Relaxed structures: AgBiSe2

A uniaxial stress strained AgBiSe2 along [11-20]. Positive strain is tensile. The atoms and the rest of the lattice relaxed, so that the only stress is the imposed one.

AgBiSe2 (R-3m), +1.2% uniaxial strain along [11-20], relaxed in PBEsol (VASP):
{"group": "C2/m", "cell": {"a": 7.137, "b": 4.183, "c": 6.825, "beta": 110.66}, "sites": [["Ag", "2d", 0, 0.5, 0.5], ["Bi", "2a", 0, 0, 0], ["Se", "4i", 0.244, 0, 0.73]]}

AgBiSe2 (R-3m), +2.4% uniaxial strain along [11-20], relaxed in PBEsol (VASP):
{"group": "C2/m", "cell": {"a": 7.117, "b": 4.232, "c": 6.792, "beta": 110.9}, "sites": [["Ag", "2d", 0, 0.5, 0.5], ["Bi", "2a", 0, 0, 0], ["Se", "4i", 0.2448, 0, 0.7298]]}

AgBiSe2 (R-3m), +3.6% uniaxial strain along [11-20], relaxed in PBEsol (VASP):
{"group": "C2/m", "cell": {"a": 7.095, "b": 4.282, "c": 6.761, "beta": 111.1}, "sites": [["Ag", "2d", 0, 0.5, 0.5], ["Bi", "2a", 0, 0, 0], ["Se", "4i", 0.2458, 0, 0.7297]]}

AgBiSe2 (R-3m), +3.6% uniaxial strain along [11-20], other dimensions held, relaxed in PBEsol (VASP):
{"group": "C2/m", "cell": {"a": 7.159, "b": 4.282, "c": 6.855, "beta": 110.37}, "sites": [["Ag", "2d", 0, 0.5, 0.5], ["Bi", "2a", 0, 0, 0], ["Se", "4i", 0.2478, 0, 0.7321]]}
